Computed properties of W3Ge2Si4 (I4/mmm)

This crystal was built from Mo3Ge2Si4 (I4/mmm; itself made from MoSi2 by substitution) by replacing Mo by W.

How was it computed?
The geometry is from PBEsol (VASP, 500 eV cutoff) under symmetry constraints. Single-point runs followed with LAK (VASP). Values from the machine-learned potential PET-OMat-S follow a separate relaxation.

Computing times, on virtual CPUs of a shared server
Method | k-points | One run
PBEsol (VASP) | 10×10×10 | 2.6 min on 4 CPUs
LAK (VASP) | 10×10×10 | 3.5 min on 4 CPUs
PET-OMat-S | n/a | under 1 s on 1 CPU
One run is the wall time to compute the 9-atom cell from scratch, at fixed geometry with those k-points, plus any analysis of its bands, orbitals and charges, which differs between methods.

The density of states is a broadened average over interpolated bands, and can be 20% or more from the value at the Fermi level itself.

Where are the atoms?
The crystal is tetragonal (I4/mmm). Its primitive cell in POSCAR format:
W3Ge2Si4
1.0
0 -3.2392 0
-3.2392 0 0
1.6196 -1.6196 -11.9128
Si Ge W
4 2 3
Direct
0.3854 0.6146 0.2291
0.2775 0.7225 0.445
0.7225 0.2775 0.555
0.6146 0.3854 0.7709
0.0564 0.9436 0.8872
0.9436 0.0564 0.1128
0.1685 0.8315 0.663
0.8315 0.1685 0.337
0.5 0.5 0

What does the calculation predict?
Formation energy (eV/atom): PBEsol gives −0.288, PET-OMat-S gives −0.173
Volume per atom (Å³): PBEsol gives 13.89, PET-OMat-S gives 14.24
Bulk modulus (GPa): PET-OMat-S gives 198
Density of states at E_F (states/eV per atom): PBEsol gives 0.15, LAK gives 0.08

It has no band gap in PBEsol, and the states at the Fermi level are mainly W d.

What is known of its stability?
At 0 K, PET-OMat-S finds no imaginary vibration in a supercell of 36 atoms.